Trigonal Fe2Co3Ni2 from first principles

The starting structure is that of Co (Fm-3m), with 2/7 of the Co replaced by Fe and 2/7 of the Co replaced by Ni in one ordered arrangement.

Method
Our DFT code relaxed the cell in r2SCAN, with our DFT code's soft PAW datasets, plane waves to 500 eV, Gaussian smearing of 0.1 eV. That geometry also served for optPBE-vdW (VASP). A copy was also relaxed with PBEsol (our DFT code) and the machine-learned potential PET-OMat-S.

Computing times, on virtual CPUs of a shared AMD EPYC server
Method | k-points | One run
r2SCAN (our DFT code) | 17×17×17 | 2.7 min on 8 CPUs
r2SCAN (VASP) | 17×17×17 | not given
PBEsol (our DFT code) | 17×17×17 | 3 min on 4 CPUs
optPBE-vdW (VASP) | 17×17×17 | not given
r2SCAN+rVV10 (our DFT code) | 17×17×17 | 2.4 min on 4 CPUs
PET-OMat-S | n/a | under 1 s on 1 CPU
One run is the wall time to compute the 7-atom cell from scratch, at fixed geometry with those k-points, plus any analysis of its bands, orbitals and charges, which differs between methods.

r2SCAN tends to overstate a metal's moments. optPBE-vdW is a nonlocal van der Waals functional whose exchange was fitted to molecular dimers. The density of states is a broadened average over interpolated bands, and can be 20% or more from the value at the Fermi level itself. Bulk Fe2Co3Ni2 was computed with parallel spins. At its relaxed geometry under PBEsol, the lower of two antiparallel starts ends about 15 meV per magnetic atom higher, and no other order was tried.

Structure
The crystal is trigonal (R3m). Its primitive cell in extended XYZ format, in Å:
7
Lattice="-2.4878 0 0 1.2439 -2.1545 0 1.2439 0.7182 14.3632" pbc="T T T"
Fe 0 0 12.335
Fe 0 0 6.137
Co 0 0 0.065
Co 1.244 -0.718 10.223
Co 0 -1.436 2.048
Ni 0 -1.436 8.192
Ni -1.244 -0.718 4.089

Properties
Property | r2SCAN | PBEsol | PET-OMat-S | optPBE-vdW
Formation energy (eV/atom) | 0.004 | 0.028 | 0.017 | n/a
Spin moment per atom (μB) | 1.77 | 1.55 | n/a | 1.58
Volume per atom (Å³) | 11.00 | 10.60 | 11.06 | n/a
Bulk modulus (GPa) | n/a | n/a | 161 | n/a
Density of states at E_F (states/eV per atom) | 0.77 | 1.08 | n/a | 1.06
Highest phonon at Γ (cm⁻¹) | n/a | 297 | 283 | n/a

It has no band gap in r2SCAN, and the states at the Fermi level are mainly Co d, Ni d and Fe d.

Stability
At 0 K, PBEsol finds no imaginary vibration at the zone centre.